Ga2SbS4 (I4/m)

The starting structure is a calculated one from the Alexandria database (agm003451746).

How was it computed?
The geometry is from r2SCAN (our DFT code, 500 eV cutoff) under symmetry constraints. Values from the hybrid HSE06 (our DFT code), PBEsol (our DFT code) and the machine-learned potential MACE-MPA-0 follow a separate relaxation.

Computing times, on virtual CPUs of a shared AMD EPYC server
Method | k-points | One run
r2SCAN (our DFT code) | 8×8×8 | 72 s on 1 CPU
r2SCAN (VASP) | 8×8×8 | not given
PBEsol (our DFT code) | 8×8×8 | 39 s on 1 CPU
LAK (VASP) | 8×8×8 | not given
mBEEF (VASP) | 8×8×8 | not given
HSE06 (our DFT code) | 7×7×7 | 42 s on 6 CPUs
MACE-MPA-0 | n/a | under 1 s on 1 CPU
One run is the wall time to compute the 7-atom cell from scratch, at fixed geometry with those k-points, plus any analysis of its bands, orbitals and charges, which differs between methods.

The formation energy's elemental references include the S8 molecule. HSE06 tends to make a metal's bands too wide and its moments too large, so a GGA is often nearer to measurement. The density of states is a broadened average over interpolated bands, and can be 20% or more from the value at the Fermi level itself. The k-mesh alone can make changes of about 3% in the density of states, so its trend here is hardly resolved. A review of the runs doubts the band gap and density of states, as a missing or small moment may come from starting with too little spin, or none.

Where are the atoms?
Tetragonal, I4/m (No. 87), with a = 7.410 Å, c = 6.092 Å
S 8h (0.336, 0.164, 0)
Ga 4d (0, 1/2, 1/4)
Sb 2a (0, 0, 0)

What is known of its stability?
At 0 K, r2SCAN finds it unstable, with imaginary vibration at the zone centre (down to 37i cm⁻¹).

What does the calculation predict?
Property | r2SCAN | HSE06 | PBEsol | MACE-MPA-0
Formation energy (eV/atom) | −0.530 | −0.459 | −0.446 | −0.453
Volume per atom (Å³) | 23.89 | 24.30 | 22.42 | 25.51
Bulk modulus (GPa) | n/a | 16 | 24 | 15
Density of states at E_F (states/eV per atom) | 0.65 | 0.66 | 0.58 | n/a
Shear modulus (GPa) | n/a | 12 | 15 | 15
Debye temperature from elasticity (K) | n/a | 201 | 222 | 223
Highest phonon at Γ (cm⁻¹) | 394 | 396 | 384 | 371

It has no band gap in r2SCAN, and the states at the Fermi level are mainly Sb p. It has none in HSE06 either.